Relaxed structures: Co4Pd3Ni3

The amount of Zn in Co4Pd3Ni3 was varied, by putting it in place of one Pd atom (site 3 of 3) in cells of 30 and 20 atoms. In each cell the atoms and the lattice relaxed.

Co4Pd3Ni3 (P3m1), spin-polarized, relaxed in HISS:
{"group": "P3m1", "cell": {"a": 2.676, "c": 21.361}, "sites": [["Co", "1a", 0, 0, 0.3452], ["Co", "1a", 0, 0, 0.7412], ["Co", "1c", "2/3", "1/3", 0.0605], ["Co", "1c", "2/3", "1/3", 0.2504], ["Ni", "1a", 0, 0, 0.1542], ["Ni", "1a", 0, 0, 0.5511], ["Ni", "1c", "2/3", "1/3", 0.6464], ["Pd", "1a", 0, 0, 0.9579], ["Pd", "1c", "2/3", "1/3", 0.4494], ["Pd", "1c", "2/3", "1/3", 0.8438]]}

Zn substituting for Pd (site 3 of 3) in Co4Pd3Ni3 (P3m1), 11.1% Zn, spin-polarized, relaxed in PBEsol:
{"group": "P31m", "cell": {"a": 4.456, "c": 20.592}, "sites": [["Co", "1a", 0, 0, 0.3427], ["Co", "1a", 0, 0, 0.7391], ["Co", "2b", "1/3", "2/3", 0.3428], ["Co", "2b", "1/3", "2/3", 0.7388], ["Co", "3c", 0, 0.6666, 0.2512], ["Co", "3c", 0, 0.6693, 0.0629], ["Ni", "1a", 0, 0, 0.156], ["Ni", "1a", 0, 0, 0.5525], ["Ni", "2b", "1/3", "2/3", 0.1561], ["Ni", "2b", "1/3", "2/3", 0.5525], ["Ni", "3c", 0, 0.6669, 0.6469], ["Pd", "2b", "1/3", "2/3", 0.9598], ["Pd", "3c", 0, 0.6658, 0.8434], ["Pd", "3c", 0, 0.6667, 0.4471], ["Zn", "1a", 0, 0, 0.9551]]}

Zn substituting for Pd (site 3 of 3) in Co4Pd3Ni3 (P3m1), 11.1% Zn, spin-polarized, relaxed in r2SCAN:
{"group": "P31m", "cell": {"a": 4.482, "c": 20.816}, "sites": [["Co", "1a", 0, 0, 0.343], ["Co", "1a", 0, 0, 0.739], ["Co", "2b", "1/3", "2/3", 0.343], ["Co", "2b", "1/3", "2/3", 0.7389], ["Co", "3c", 0, 0.6663, 0.2517], ["Co", "3c", 0, 0.6711, 0.0629], ["Ni", "1a", 0, 0, 0.1564], ["Ni", "1a", 0, 0, 0.5526], ["Ni", "2b", "1/3", "2/3", 0.1564], ["Ni", "2b", "1/3", "2/3", 0.5526], ["Ni", "3c", 0, 0.6666, 0.6462], ["Pd", "2b", "1/3", "2/3", 0.9599], ["Pd", "3c", 0, 0.6659, 0.843], ["Pd", "3c", 0, 0.6667, 0.4472], ["Zn", "1a", 0, 0, 0.9545]]}

Zn substituting for Pd (site 3 of 3) in Co4Pd3Ni3 (P3m1), 16.7% Zn, spin-polarized, relaxed in PBEsol:
20
Lattice="2.5746 0 0 -1.2873 2.2297 0 0 0 40.9701" pbc="T T T"
Co 1.287 0.743 1.305
Ni 0 0 3.228
Co 1.287 0.743 5.187
Co 0 0 7.072
Pd 1.287 0.743 9.221
Ni 0 0 11.39
Ni 1.287 0.743 13.333
Co 0 0 15.224
Pd 1.287 0.743 17.402
Zn 0 0 19.618
Co 1.287 0.743 21.671
Ni 0 0 23.593
Co 1.287 0.743 25.546
Co 0 0 27.431
Pd 1.287 0.743 29.581
Ni 0 0 31.751
Ni 1.287 0.743 33.693
Co 0 0 35.59
Pd 1.287 0.743 37.726
Pd 0 0 40.14

Zn substituting for Pd (site 3 of 3) in Co4Pd3Ni3 (P3m1), 16.7% Zn, spin-polarized, relaxed in r2SCAN:
20
Lattice="2.5936 0 0 -1.2968 2.2462 0 0 0 41.361" pbc="T T T"
Co 1.297 0.749 1.321
Ni 0 0 3.275
Co 1.297 0.749 5.254
Co 0 0 7.149
Pd 1.297 0.749 9.313
Ni 0 0 11.502
Ni 1.297 0.749 13.448
Co 0 0 15.348
Pd 1.297 0.749 17.539
Zn 0 0 19.771
Co 1.297 0.749 21.878
Ni 0 0 23.832
Co 1.297 0.749 25.806
Co 0 0 27.704
Pd 1.297 0.749 29.868
Ni 0 0 32.06
Ni 1.297 0.749 34
Co 0 0 35.929
Pd 1.297 0.749 38.082
Pd 0 0 40.531

Zn substituting for Pd (site 3 of 3) in Co4Pd3Ni3 (P3m1), 16.7% Zn, spin-polarized, relaxed in HISS:
20
Lattice="2.6931 0 0 -1.3465 2.3323 0 0 0 42.0758" pbc="T T T"
Co 1.347 0.777 1.328
Ni 0 0 3.312
Co 1.347 0.777 5.346
Co 0 0 7.296
Pd 1.347 0.777 9.463
Ni 0 0 11.579
Ni 1.347 0.777 13.698
Co 0 0 15.711
Pd 1.347 0.777 17.962
Zn 0 0 20.079
Co 1.347 0.777 22.179
Ni 0 0 24.15
Co 1.347 0.777 26.193
Co 0 0 28.208
Pd 1.347 0.777 30.426
Ni 0 0 32.582
Ni 1.347 0.777 34.602
Co 0 0 36.617
Pd 1.347 0.777 38.801
Pd 0 0 41.224
